Relaxed structures: MgLaZn

Films of MgLaZn with (10-10) faces were cut to different thicknesses. Each has the bulk's composition, and bare surfaces. Indices refer to the conventional cell of the ordered crystal (P-62m). The in-plane lattice was held at the bulk's, and all atoms relaxed.

MgLaZn (P-62m), relaxed in r2SCAN:
{"group": "P-62m", "cell": {"a": 7.461, "c": 4.715}, "sites": [["La", "3f", 0, 0.42, 0], ["Mg", "3g", 0, 0.7633, 0.5], ["Zn", "1a", 0, 0, 0], ["Zn", "2d", "1/3", "2/3", 0.5]]}

The (10-10) surface of MgLaZn (P-62m), 6.4 Å film, relaxed in r2SCAN:
9
Lattice="7.4575 0 0 0 4.7198 0 0 0 18.3641" pbc="T T F"
La 5.43 0 6.643
Zn 7.427 2.36 7.291
Mg 2.762 2.36 7.601
La 0.616 0 9.182
Zn 3.78 0 9.182
Mg 5.384 2.36 9.182
Mg 2.762 2.36 10.763
Zn 7.427 2.36 11.073
La 5.43 0 11.721

The (10-10) surface of MgLaZn (P-62m), 6.4 Å film, relaxed in PBEsol:
9
Lattice="7.3467 0 0 0 4.6603 0 0 0 18.3641" pbc="T T F"
La 5.344 0 6.672
Zn 7.315 2.33 7.283
Mg 2.724 2.33 7.596
La 0.605 0 9.182
Zn 3.718 0 9.182
Mg 5.319 2.33 9.182
Mg 2.724 2.33 10.768
Zn 7.315 2.33 11.081
La 5.344 0 11.692

The (10-10) surface of MgLaZn (P-62m), 12.7 Å film, relaxed in r2SCAN:
18
Lattice="7.4575 0 0 0 4.7198 0 0 0 24.7289" pbc="T T F"
La 5.404 0 6.567
Zn 0.011 2.36 7.199
Mg 2.808 2.36 7.536
La 0.617 0 9.127
Zn 3.755 0 9.123
Mg 5.44 2.36 9.125
Mg 2.815 2.36 10.647
Zn 7.439 2.36 11.264
La 5.27 0 11.84
La 1.541 0 12.889
Zn 3.71 2.36 13.465
Mg 6.544 2.36 14.082
Zn 0.026 0 15.606
La 4.346 0 15.602
Mg 1.712 2.36 15.604
Mg 6.537 2.36 17.193
Zn 3.74 2.36 17.53
La 1.675 0 18.162

The (10-10) surface of MgLaZn (P-62m), 12.7 Å film, relaxed in PBEsol:
18
Lattice="7.3467 0 0 0 4.6603 0 0 0 24.7289" pbc="T T F"
La 5.326 0 6.656
Zn 0.007 2.33 7.237
Mg 2.766 2.33 7.576
La 0.605 0 9.175
Zn 3.693 0 9.182
Mg 5.377 2.33 9.188
Mg 2.769 2.33 10.684
Zn 7.325 2.33 11.288
La 5.192 0 11.861
La 1.519 0 12.868
Zn 3.652 2.33 13.441
Mg 6.442 2.33 14.045
Zn 0.02 0 15.547
Mg 1.703 2.33 15.541
La 4.278 0 15.554
Mg 6.44 2.33 17.152
Zn 3.681 2.33 17.492
La 1.653 0 18.073

The (10-10) surface of MgLaZn (P-62m), 19.1 Å film, relaxed in r2SCAN:
27
Lattice="7.4575 0 0 0 4.7198 0 0 0 31.0937" pbc="T T F"
La 5.474 0 6.536
Zn 0.045 2.36 7.185
Mg 2.841 2.36 7.486
La 0.63 0 9.096
Zn 3.775 0 9.061
Mg 5.456 2.36 9.083
Mg 2.817 2.36 10.597
Zn 7.441 2.36 11.23
La 5.251 0 11.792
La 1.529 0 12.834
Zn 3.688 2.36 13.401
Mg 6.535 2.36 14.012
La 4.291 0 15.547
Zn 7.419 0 15.547
Mg 1.73 2.36 15.547
Mg 6.535 2.36 17.082
Zn 3.688 2.36 17.693
La 1.529 0 18.259
La 5.251 0 19.301
Zn 7.441 2.36 19.864
Mg 2.817 2.36 20.497
La 0.63 0 21.998
Zn 3.775 0 22.032
Mg 5.456 2.36 22.01
Mg 2.841 2.36 23.607
Zn 0.045 2.36 23.909
La 5.474 0 24.558

The (10-10) surface of MgLaZn (P-62m), 19.1 Å film, relaxed in PBEsol:
27
Lattice="7.3467 0 0 0 4.6603 0 0 0 31.0937" pbc="T T F"
La 5.396 0 6.667
Zn 0.044 2.33 7.272
Mg 2.801 2.33 7.579
La 0.619 0 9.198
Zn 3.716 0 9.166
Mg 5.392 2.33 9.195
Mg 2.771 2.33 10.684
Zn 7.328 2.33 11.302
La 5.173 0 11.859
La 1.508 0 12.865
Zn 3.631 2.33 13.435
Mg 6.429 2.33 14.025
La 4.218 0 15.547
Zn 7.306 0 15.547
Mg 1.715 2.33 15.547
Mg 6.429 2.33 17.069
Zn 3.631 2.33 17.659
La 1.508 0 18.229
La 5.173 0 19.234
Zn 7.328 2.33 19.791
Mg 2.771 2.33 20.409
La 0.619 0 21.895
Zn 3.716 0 21.928
Mg 5.392 2.33 21.899
Mg 2.801 2.33 23.515
Zn 0.044 2.33 23.821
La 5.396 0 24.427
